Relaxed structures: MgLa2TiO6

In MgLa2TiO6, every Mg atom was replaced by Fe, Sn or Pb. Each began in the structure of MgLa2TiO6, and the atoms and the lattice relaxed within its symmetry.

MgLa2TiO6 (P21/c), relaxed in HSE06:
{"group": "P2_1/c", "cell": {"a": 5.538, "b": 5.59, "c": 9.599, "beta": 125.15}, "sites": [["La", "4e", 0.2573, 0.5359, 0.2494], ["Mg", "2a", 0, 0, 0], ["O", "4e", 0.1784, 0.5196, 0.7579], ["O", "4e", 0.2639, 0.2063, 0.5413], ["O", "4e", 0.3377, 0.7208, 0.5435], ["Ti", "2d", 0.5, 0, 0.5]]}

FeLa2TiO6 (P21/c), spin-polarized, relaxed in PBEsol:
{"group": "P2_1/c", "cell": {"a": 5.524, "b": 5.594, "c": 9.558, "beta": 125.22}, "sites": [["Fe", "2a", 0, 0, 0], ["La", "4e", 0.2402, 0.545, 0.2485], ["O", "4e", 0.1743, 0.703, 0.9583], ["O", "4e", 0.2566, 0.2154, 0.9581], ["O", "4e", 0.3341, 0.5168, 0.7555], ["Ti", "2d", 0.5, 0, 0.5]]}

FeLa2TiO6 (P21/c), spin-polarized, relaxed in r2SCAN:
{"group": "P2_1/c", "cell": {"a": 5.595, "b": 5.645, "c": 9.592, "beta": 125.16}, "sites": [["Fe", "2a", 0, 0, 0], ["La", "4e", 0.2387, 0.5467, 0.2477], ["O", "4e", 0.1765, 0.6988, 0.9565], ["O", "4e", 0.2604, 0.2157, 0.9588], ["O", "4e", 0.3372, 0.5146, 0.7556], ["Ti", "2d", 0.5, 0, 0.5]]}

SnLa2TiO6 (P21/c), unstable to distortion according to a learned potential, relaxed in PBEsol:
{"group": "P2_1/c", "cell": {"a": 5.629, "b": 6.066, "c": 9.942, "beta": 123.97}, "sites": [["La", "4e", 0.2242, 0.5576, 0.2423], ["O", "4e", 0.1644, 0.667, 0.9528], ["O", "4e", 0.254, 0.2298, 0.9175], ["O", "4e", 0.4039, 0.5684, 0.7801], ["Sn", "2a", 0, 0, 0], ["Ti", "2d", 0.5, 0, 0.5]]}

SnLa2TiO6 (P21/c), unstable to distortion according to a learned potential, relaxed in r2SCAN:
{"group": "P2_1/c", "cell": {"a": 5.676, "b": 6.088, "c": 10.033, "beta": 124.1}, "sites": [["La", "4e", 0.226, 0.5556, 0.2429], ["O", "4e", 0.1662, 0.6677, 0.9529], ["O", "4e", 0.2555, 0.2297, 0.9193], ["O", "4e", 0.4019, 0.567, 0.7804], ["Sn", "2a", 0, 0, 0], ["Ti", "2d", 0.5, 0, 0.5]]}

PbLa2TiO6 (P21/c), relaxed in PBEsol:
{"group": "P2_1/c", "cell": {"a": 5.658, "b": 6.132, "c": 9.981, "beta": 123.73}, "sites": [["La", "4e", 0.2217, 0.5556, 0.2385], ["O", "4e", 0.1662, 0.6591, 0.9558], ["O", "4e", 0.2539, 0.2337, 0.9099], ["O", "4e", 0.413, 0.5783, 0.7842], ["Pb", "2a", 0, 0, 0], ["Ti", "2d", 0.5, 0, 0.5]]}

PbLa2TiO6 (P21/c), relaxed in r2SCAN:
{"group": "P2_1/c", "cell": {"a": 5.706, "b": 6.151, "c": 10.075, "beta": 123.91}, "sites": [["La", "4e", 0.2237, 0.5548, 0.24], ["O", "4e", 0.1671, 0.6602, 0.9539], ["O", "4e", 0.2568, 0.2326, 0.9126], ["O", "4e", 0.4119, 0.5757, 0.7844], ["Pb", "2a", 0, 0, 0], ["Ti", "2d", 0.5, 0, 0.5]]}
